Tetragonal KMnOSe from first principles

This crystal was modelled from TlMnOSe (P4/nmm) by replacing Tl by K.

We optimised the atoms and lattice with plane-wave r2SCAN in VASP, keeping the symmetry. For comparison we relaxed it with PBEsol (VASP) and the machine-learned potential PET-OMat-S.

Computing times, on virtual CPUs of a shared Intel Xeon server
Method | k-points | One run
r2SCAN (VASP) | 10×10×4 | not given
PBEsol (VASP) | 10×10×4 | not given
r2SCAN+rVV10 (VASP) | 10×10×4 | not given
HSE06 (VASP) | 6×6×2 | not given
PET-OMat-S | n/a | under 1 s on 1 CPU
PBEsol+DMFT (w2dynamics) | 8×8×4 | 6.3 min on 8 CPUs
One run is the wall time to compute the 8-atom cell from scratch, at fixed geometry with those k-points, plus any analysis of its bands, orbitals and charges, which differs between methods. DMFT's k-points and times are for primitive cells, which can have fewer atoms, and one run covers its bands and all the iterations of its loop.

A machine-learned potential finds that this structure, once disturbed, distorts and gains at least 375 meV per atom. The formation energy's elemental references include antiferromagnetic fcc Mn. The density of states is a broadened average over interpolated bands, and can be 20% or more from the value at the Fermi level itself. Bulk KMnOSe was computed with parallel spins. At its relaxed geometry under PBEsol, the lower of two antiparallel starts ends about 45 meV per magnetic atom lower, so the moment, gap and stability given are not the ground state's.

Formation energy (eV/atom): r2SCAN gives −1.035, PBEsol gives −0.688
Spin moment per atom (μB): r2SCAN gives 1.00, PBEsol gives 1.00
Volume per atom (Å³): r2SCAN gives 21.94, PBEsol gives 20.97, PET-OMat-S gives 23.77
Density of states at E_F (states/eV per atom): r2SCAN gives 0.48, PBEsol gives 0.61

It has no band gap in r2SCAN, and the states at the Fermi level are mainly Se p and Mn d. Dynamical mean-field theory (PBEsol+DMFT in w2dynamics; U = 6.8 eV and J = 0.76 eV on Mn d; a static U of 8 eV on O p and 3 eV on Se p) describes the paramagnet at 600 K. Such results depend on U and J, and some true Mott insulators stay metals. The paramagnet is a metal whose carriers scatter strongly off the large moments of Mn, so no mass enhancement is given. It has unscreened d moments of up to 4.6 μB.

At 0 K, PET-OMat-S finds it unstable against strain.

The crystal is tetragonal (P4/nmm). Its primitive cell in JSON:
{"lattice_angstrom": [[4.0959, 0.0, 0.0], [0.0, 4.0959, 0.0], [0.0, 0.0, 10.4603]], "species": ["O", "O", "Mn", "Mn", "Se", "Se", "K", "K"], "fractional": [[0.0, 0.0, 0.5], [0.5, 0.5, 0.5], [0.5, 0.0, 0.4564], [0.0, 0.5, 0.5436], [0.5, 0.0, 0.2185], [0.0, 0.5, 0.7815], [0.0, 0.0, 0.0], [0.5, 0.5, 0.0]]}